Relaxed structures: V2O3

A uniaxial stress strained V2O3 along [11-20]. Positive strain is tensile. The atoms and the rest of the lattice relaxed, so that the only stress is the imposed one.

V2O3 (R-3c), +1% uniaxial strain along [11-20], spin-polarized, relaxed in r2SCAN (VASP):
{"group": "C2/c", "cell": {"a": 8.57, "b": 5.031, "c": 5.459, "beta": 121.25}, "sites": [["O", "4e", 0, 0.0609, 0.25], ["O", "8f", 0.1554, 0.4051, 0.747], ["V", "8f", 0.0993, 0.2499, 0.0425]]}

V2O3 (R-3c), +2% uniaxial strain along [11-20], spin-polarized, relaxed in r2SCAN (VASP):
{"group": "C2/c", "cell": {"a": 8.536, "b": 5.081, "c": 5.431, "beta": 121.15}, "sites": [["O", "4e", 0, 0.0597, 0.25], ["O", "8f", 0.1553, 0.4053, 0.7459], ["V", "8f", 0.1, 0.25, 0.043]]}

V2O3 (R-3c), +2% uniaxial strain along [11-20], spin-polarized, relaxed in PBEsol (VASP) (doubtful):
{"group": "C2/c", "cell": {"a": 8.243, "b": 4.876, "c": 5.449, "beta": 120.14}, "sites": [["O", "4e", 0, 0.0721, 0.25], ["O", "8f", 0.1624, 0.4143, 0.7485], ["V", "8f", 0.0907, 0.25, 0.0205]]}

V2O3 (R-3c), +3% uniaxial strain along [11-20], spin-polarized, relaxed in r2SCAN (VASP):
{"group": "C2/c", "cell": {"a": 8.513, "b": 5.131, "c": 5.408, "beta": 121.18}, "sites": [["O", "4e", 0, 0.0584, 0.25], ["O", "8f", 0.1553, 0.4056, 0.7454], ["V", "8f", 0.1002, 0.2501, 0.0437]]}

V2O3 (R-3c), +3% uniaxial strain along [11-20], spin-polarized, relaxed in PBEsol (VASP) (doubtful):
{"group": "C2/c", "cell": {"a": 8.225, "b": 4.924, "c": 5.426, "beta": 120.13}, "sites": [["O", "4e", 0, 0.0703, 0.25], ["O", "8f", 0.1622, 0.415, 0.7478], ["V", "8f", 0.0911, 0.25, 0.0211]]}

V2O3 (R-3c), +3% uniaxial strain along [11-20], other dimensions held, spin-polarized, relaxed in r2SCAN (VASP):
{"group": "C2/c", "cell": {"a": 8.628, "b": 5.131, "c": 5.493, "beta": 121.58}, "sites": [["O", "4e", 0, 0.0591, 0.25], ["O", "8f", 0.1548, 0.4046, 0.7472], ["V", "8f", 0.0997, 0.2499, 0.044]]}

V2O3 (R-3c), +3% uniaxial strain along [11-20], other dimensions held, spin-polarized, relaxed in PBEsol (VASP) (doubtful):
{"group": "C2/c", "cell": {"a": 8.28, "b": 4.924, "c": 5.492, "beta": 120.17}, "sites": [["O", "4e", 0, 0.0703, 0.25], ["O", "8f", 0.1617, 0.4141, 0.7486], ["V", "8f", 0.0908, 0.2498, 0.0209]]}
